Trigonal Y3CoAu5 from first principles

The starting structure is that of Y3MnAu5 (R-3), with Mn replaced by Co.

VASP relaxed the atoms and the lattice in PBE, with PBE PAW potentials (Co, Y_sv, Au), a 520 eV cutoff, Gaussian smearing of 0.1 eV and 4×4×4 k-points along the computed cell's own vectors. The spins are collinear and spin–orbit coupling is left out, so no moment has an orbital part. An atom's moment is the part within a sphere round it, so the atoms' moments needn't add up to the cell's. In a test, such moments on V to Ni lay typically 0.2 to 0.4 μB from measured ordered moments. In a test, a search of spin orders like the one below ended with antiparallel spins for three in four known antiferromagnets, and with parallel ones for seven in eight ferromagnets.

Computing times, on virtual CPUs of a shared server
Method | k-points | Work | Runs | Total CPU time
PBE (VASP) | 4×4×4 | 1 cell of 18 atoms, relaxed | 4 | 3.2 h
A total includes any relaxation, mostly from another method's geometry, and further runs for band edges, spin states, other properties or references, whose cells and meshes can differ.

The PBE formation energy is against the pure elements, each relaxed by the same method, and has no fitted corrections. In a test on known compounds, such values lay typically 0.05 eV per atom from measured enthalpies, and over 0.18 in one case of ten. It doesn't show whether the crystal is stable against other compounds.

Property | Method and value
Net spin moment of the 18-atom cell | PBE gives 2.84 μB
Formation energy | PBE gives −0.652 eV/atom
Volume | PBE gives 20.90 Å³ per atom

In PBE the state given has parallel spins, and no gap or one of under 0.1 eV. Its spins started with sizes of 2.5 μB on Co. The crystal was first relaxed from a start with parallel spins, and one other pattern of signs was then tried at that geometry. The first state is the one given. The other had antiparallel spins that cancel, and lay 45 meV per atom of Co above it. An order that wasn't tried may lie lower. The relaxation kept the symmetry of the atoms and their starting spins. Any distortions of under 0.02 Å were then averaged out.

The crystal is trigonal, R-3 (No. 148, hexagonal axes), with a = 8.477 Å, c = 18.135 Å. These and the sites are of the conventional cell, and the computed one has 18 atoms.

Element | Site | Position | Spin moment in PBE (μB)
Co | 6c | 0, 0, 0.3507 | 1.65
Y | 18f | 0.2766, 0.2906, 0.0991 | −0.04
Au | 3a | 0, 0, 0 | 0.00
Au | 3b | 0, 0, 1/2 | −0.01
Au | 6c | 0, 0, 0.2036 | 0.00
Au | 18f | 0.3867, 0.0058, 0.0616 | 0.00